Relaxed structures: Mg2Cd2Se3Te

In Mg2Cd2Se3Te, one Te atom in 4 was replaced by As, Br or Bi. All runs used one cell of 32 atoms, in which the atoms and the lattice relaxed.

Mg2Cd2Se3Te (R3m), relaxed in r2SCAN+D4:
{"group": "R3m", "cell": {"a": 4.336, "c": 42.464}, "sites": [["Cd", "3a", 0, 0, 0.2488], ["Cd", "3a", 0, 0, 0.755], ["Mg", "3a", 0, 0, 0.5008], ["Mg", "3a", 0, 0, 0.995], ["Se", "3a", 0, 0, 0.3113], ["Se", "3a", 0, 0, 0.5613], ["Se", "3a", 0, 0, 0.8172], ["Te", "3a", 0, 0, 0.0607]]}

As substituting for Te in Mg2Cd2Se3Te (R3m), 1 in 4, spin-polarized, relaxed in r2SCAN:
{"group": "R3m", "cell": {"a": 8.618, "c": 42.769}, "sites": [["As", "3a", 0, 0, 0.4411], ["Cd", "3a", 0, 0, 0.2508], ["Cd", "3a", 0, 0, 0.7453], ["Cd", "9b", 0.1671, 0.3342, 0.5841], ["Cd", "9b", 0.1809, 0.3617, 0.0789], ["Mg", "3a", 0, 0, 0.0001], ["Mg", "3a", 0, 0, 0.5023], ["Mg", "9b", 0.0005, 0.5002, 0.9989], ["Mg", "9b", 0.0011, 0.5005, 0.5046], ["Se", "3a", 0, 0, 0.1886], ["Se", "3a", 0, 0, 0.6834], ["Se", "3a", 0, 0, 0.9395], ["Se", "9b", 0.0009, 0.5004, 0.1886], ["Se", "9b", 0.1668, 0.3335, 0.2721], ["Se", "9b", 0.1674, 0.3348, 0.017], ["Te", "9b", 0.1695, 0.339, 0.7721]]}

As substituting for Te in Mg2Cd2Se3Te (R3m), 1 in 4, spin-polarized, relaxed in PBEsol:
{"group": "R3m", "cell": {"a": 8.576, "c": 42.458}, "sites": [["As", "3a", 0, 0, 0.9409], ["Cd", "3a", 0, 0, 0.2457], ["Cd", "3a", 0, 0, 0.7509], ["Cd", "9b", 0.1671, 0.3342, 0.0841], ["Cd", "9b", 0.1809, 0.3618, 0.5789], ["Mg", "3a", 0, 0, 0.0023], ["Mg", "3a", 0, 0, 0.5001], ["Mg", "9b", 0.0001, 0.5001, 0.499], ["Mg", "9b", 0.0011, 0.5006, 0.0046], ["Se", "3a", 0, 0, 0.1838], ["Se", "3a", 0, 0, 0.4392], ["Se", "3a", 0, 0, 0.6887], ["Se", "9b", 0.001, 0.5005, 0.6887], ["Se", "9b", 0.1668, 0.3336, 0.7718], ["Se", "9b", 0.1673, 0.3347, 0.5172], ["Te", "9b", 0.17, 0.34, 0.2718]]}

As substituting for Te in Mg2Cd2Se3Te (R3m), 1 in 4, spin-polarized, relaxed in r2SCAN+D4:
{"group": "R3m", "cell": {"a": 8.585, "c": 42.611}, "sites": [["As", "3a", 0, 0, 0.5587], ["Cd", "3a", 0, 0, 0.2547], ["Cd", "3a", 0, 0, 0.7492], ["Cd", "9b", 0.001, 0.5005, 0.7493], ["Cd", "9b", 0.0287, 0.5144, 0.2544], ["Mg", "3a", 0, 0, 0.4977], ["Mg", "3a", 0, 0, 0.9999], ["Mg", "9b", 0.1669, 0.3337, 0.3344], ["Mg", "9b", 0.1672, 0.3344, 0.8287], ["Se", "3a", 0, 0, 0.0604], ["Se", "3a", 0, 0, 0.3166], ["Se", "3a", 0, 0, 0.8114], ["Se", "9b", 0.0002, 0.5001, 0.0612], ["Se", "9b", 0.0014, 0.5007, 0.3163], ["Se", "9b", 0.1671, 0.3342, 0.1448], ["Te", "9b", 0.006, 0.503, 0.5612]]}

Br substituting for Te in Mg2Cd2Se3Te (R3m), 1 in 4, relaxed in r2SCAN:
{"group": "R3m", "cell": {"a": 8.689, "c": 42.904}, "sites": [["Br", "3a", 0, 0, 0.5563], ["Cd", "3a", 0, 0, 0.2564], ["Cd", "3a", 0, 0, 0.7486], ["Cd", "9b", 0.1667, 0.3335, 0.082], ["Cd", "9b", 0.1696, 0.3392, 0.5888], ["Mg", "3a", 0, 0, 0.0018], ["Mg", "3a", 0, 0, 0.4941], ["Mg", "9b", 0.0002, 0.5001, 0.0017], ["Mg", "9b", 0.0004, 0.5002, 0.4944], ["Se", "3a", 0, 0, 0.0617], ["Se", "3a", 0, 0, 0.3176], ["Se", "3a", 0, 0, 0.8113], ["Se", "9b", 0.0001, 0.5, 0.0616], ["Se", "9b", 0.0013, 0.5007, 0.317], ["Se", "9b", 0.167, 0.3341, 0.1449], ["Te", "9b", 0.1681, 0.3362, 0.8937]]}

Br substituting for Te in Mg2Cd2Se3Te (R3m), 1 in 4, relaxed in PBEsol:
{"group": "R3m", "cell": {"a": 8.661, "c": 42.463}, "sites": [["Br", "3a", 0, 0, 0.9412], ["Cd", "3a", 0, 0, 0.2435], ["Cd", "3a", 0, 0, 0.7516], ["Cd", "9b", 0.0007, 0.5004, 0.7514], ["Cd", "9b", 0.0098, 0.5049, 0.2449], ["Mg", "3a", 0, 0, 0.0048], ["Mg", "3a", 0, 0, 0.4983], ["Mg", "9b", 0.0002, 0.5001, 0.4985], ["Mg", "9b", 0.1668, 0.3336, 0.3394], ["Se", "3a", 0, 0, 0.1824], ["Se", "3a", 0, 0, 0.4378], ["Se", "3a", 0, 0, 0.6889], ["Se", "9b", 0.0019, 0.5009, 0.6884], ["Se", "9b", 0.1667, 0.3334, 0.7714], ["Se", "9b", 0.1673, 0.3345, 0.5168], ["Te", "9b", 0.0046, 0.5023, 0.9397]]}

Br substituting for Te in Mg2Cd2Se3Te (R3m), 1 in 4, relaxed in r2SCAN+D4:
{"group": "R3m", "cell": {"a": 8.655, "c": 42.744}, "sites": [["Br", "3a", 0, 0, 0.944], ["Cd", "3a", 0, 0, 0.2437], ["Cd", "3a", 0, 0, 0.7514], ["Cd", "9b", 0.004, 0.502, 0.2445], ["Cd", "9b", 0.1667, 0.3334, 0.0846], ["Mg", "3a", 0, 0, 0.0061], ["Mg", "3a", 0, 0, 0.4984], ["Mg", "9b", 0.1668, 0.3335, 0.8316], ["Mg", "9b", 0.1669, 0.3338, 0.3388], ["Se", "3a", 0, 0, 0.1824], ["Se", "3a", 0, 0, 0.4384], ["Se", "3a", 0, 0, 0.6887], ["Se", "9b", 0.0005, 0.5002, 0.6884], ["Se", "9b", 0.1667, 0.3334, 0.7718], ["Se", "9b", 0.1674, 0.3347, 0.5163], ["Te", "9b", 0.0024, 0.5012, 0.9396]]}

Br substituting for Te in Mg2Cd2Se3Te (R3m), 1 in 4, relaxed in HSE06:
{"group": "R3m", "cell": {"a": 8.706, "c": 42.955}, "sites": [["Br", "3a", 0, 0, 0.9434], ["Cd", "3a", 0, 0, 0.2437], ["Cd", "3a", 0, 0, 0.7514], ["Cd", "9b", 0.0003, 0.5001, 0.7513], ["Cd", "9b", 0.0076, 0.5038, 0.2446], ["Mg", "3a", 0, 0, 0.0057], ["Mg", "3a", 0, 0, 0.4981], ["Mg", "9b", 0.1667, 0.3334, 0.8317], ["Mg", "9b", 0.1668, 0.3337, 0.3388], ["Se", "3a", 0, 0, 0.1826], ["Se", "3a", 0, 0, 0.4382], ["Se", "3a", 0, 0, 0.6887], ["Se", "9b", 0.0001, 0.5, 0.4384], ["Se", "9b", 0.0008, 0.5004, 0.6885], ["Se", "9b", 0.1673, 0.3345, 0.5166], ["Te", "9b", 0.0032, 0.5016, 0.9396]]}

Bi substituting for Te in Mg2Cd2Se3Te (R3m), 1 in 4, spin-polarized, relaxed in r2SCAN:
{"group": "R3m", "cell": {"a": 8.661, "c": 43.138}, "sites": [["Bi", "3a", 0, 0, 0.5573], ["Cd", "3a", 0, 0, 0.2544], ["Cd", "3a", 0, 0, 0.7491], ["Cd", "9b", 0.0018, 0.5009, 0.7486], ["Cd", "9b", 0.0088, 0.5044, 0.2567], ["Mg", "3a", 0, 0, 0.0013], ["Mg", "3a", 0, 0, 0.4914], ["Mg", "9b", 0.0005, 0.5002, 0.4955], ["Mg", "9b", 0.0013, 0.5007, 0.0014], ["Se", "3a", 0, 0, 0.0608], ["Se", "3a", 0, 0, 0.3164], ["Se", "3a", 0, 0, 0.811], ["Se", "9b", 0.0002, 0.5001, 0.0613], ["Se", "9b", 0.0037, 0.5018, 0.8103], ["Se", "9b", 0.1669, 0.3338, 0.6513], ["Te", "9b", 0.0041, 0.502, 0.5611]]}

Bi substituting for Te in Mg2Cd2Se3Te (R3m), 1 in 4, spin-polarized, relaxed in PBEsol:
{"group": "R3m", "cell": {"a": 8.617, "c": 42.813}, "sites": [["Bi", "3a", 0, 0, 0.557], ["Cd", "3a", 0, 0, 0.254], ["Cd", "3a", 0, 0, 0.7489], ["Cd", "9b", 0.0021, 0.5011, 0.7486], ["Cd", "9b", 0.0102, 0.5051, 0.2568], ["Mg", "3a", 0, 0, 0.0011], ["Mg", "3a", 0, 0, 0.4908], ["Mg", "9b", 0.0008, 0.5004, 0.4957], ["Mg", "9b", 0.0019, 0.501, 0.0013], ["Se", "3a", 0, 0, 0.061], ["Se", "3a", 0, 0, 0.3159], ["Se", "3a", 0, 0, 0.8108], ["Se", "9b", 0.0004, 0.5002, 0.0616], ["Se", "9b", 0.0044, 0.5022, 0.8102], ["Se", "9b", 0.1668, 0.3335, 0.6512], ["Te", "9b", 0.0053, 0.5026, 0.5615]]}

Bi substituting for Te in Mg2Cd2Se3Te (R3m), 1 in 4, spin-polarized, relaxed in r2SCAN+D4:
{"group": "R3m", "cell": {"a": 8.627, "c": 42.976}, "sites": [["Bi", "3a", 0, 0, 0.557], ["Cd", "3a", 0, 0, 0.2544], ["Cd", "3a", 0, 0, 0.7491], ["Cd", "9b", 0.002, 0.501, 0.7486], ["Cd", "9b", 0.0094, 0.5047, 0.2568], ["Mg", "3a", 0, 0, 0.0012], ["Mg", "3a", 0, 0, 0.4912], ["Mg", "9b", 0.0005, 0.5003, 0.4955], ["Mg", "9b", 0.0014, 0.5007, 0.0014], ["Se", "3a", 0, 0, 0.0607], ["Se", "3a", 0, 0, 0.3164], ["Se", "3a", 0, 0, 0.8111], ["Se", "9b", 0.0003, 0.5001, 0.0613], ["Se", "9b", 0.0039, 0.5019, 0.8103], ["Se", "9b", 0.1668, 0.3337, 0.6513], ["Te", "9b", 0.0044, 0.5022, 0.5611]]}
